Computed properties of W3MnSe8 (R-3m)

W3MnSe8 was built from Cr3MnSe8 (R-3m) by replacing Cr by W.

How was it computed?
The geometry is from r2SCAN+rVV10 (VASP, 500 eV cutoff) under symmetry constraints. Single-point runs followed with the hybrid HSE06 (VASP). Values from rev-vdW-DF2 (VASP) follow a separate relaxation.

Computing times, on virtual CPUs of a shared Intel Xeon server
Method | k-points | One run
r2SCAN+rVV10 (VASP) | 5×5×5 | not given
rev-vdW-DF2 (VASP) | 5×5×5 | not given
OFR2 (VASP) | 5×5×5 | not given
HSE06 (VASP) | 3×3×3 | not given
PBEsol+DMFT (w2dynamics) | 6×6×6 | 11 min on 8 CPUs
One run is the wall time to compute the 12-atom cell from scratch, at fixed geometry with those k-points, plus any analysis of its bands, orbitals and charges, which differs between methods. DMFT's k-points and times are for primitive cells, which can have fewer atoms, and one run covers its bands and all the iterations of its loop.

A machine-learned potential finds that this structure, once disturbed, distorts and gains at least 112 meV per atom. r2SCAN+rVV10 tends to overstate a metal's moments. The formation energy's elemental references include antiferromagnetic fcc Mn. The density of states is a broadened average over interpolated bands, and can be 20% or more from the value at the Fermi level itself. The spins were started parallel, and another order may lie lower.

Where are the atoms?
The crystal is trigonal (R-3m). Its primitive cell in POSCAR format:
W3MnSe8
1.0
0 -3.9395 6.3506
3.4117 1.9697 6.3506
-3.4117 1.9697 6.3506
W Mn Se
3 1 8
Direct
0.5 0.5 0
0 0.5 0.5
0.5 0 0.5
0 0 0
0.2483 0.2483 0.2483
0.7517 0.7517 0.7517
0.2487 0.7531 0.2487
0.7513 0.2469 0.7513
0.2487 0.2487 0.7531
0.7513 0.7513 0.2469
0.7531 0.2487 0.2487
0.2469 0.7513 0.7513

What does the calculation predict?
Formation energy (eV/atom): r2SCAN+rVV10 gives −0.376, rev-vdW-DF2 gives −0.300
Spin moment per atom (μB): r2SCAN+rVV10 gives 0.17, HSE06 gives 0.09, rev-vdW-DF2 gives 0.13
Volume per atom (Å³): r2SCAN+rVV10 gives 21.34, rev-vdW-DF2 gives 20.49
Density of states within 0.4 eV of E_F (states/eV per atom): r2SCAN+rVV10 gives 0.48, rev-vdW-DF2 gives 0.54

It has no band gap in r2SCAN+rVV10, and the states at the Fermi level are mainly W d and Se p. Dynamical mean-field theory (PBEsol+DMFT in w2dynamics; U = 6 eV and J = 0.76 eV on Mn d; a static U of 3 eV on Se p) describes the paramagnet at 600 K. Such results depend on U and J, and some true Mott insulators stay metals. The paramagnet is a metal whose carriers scatter off the localised d electrons of Mn, so no mass enhancement is given. It has unscreened d moments of up to 3.1 μB.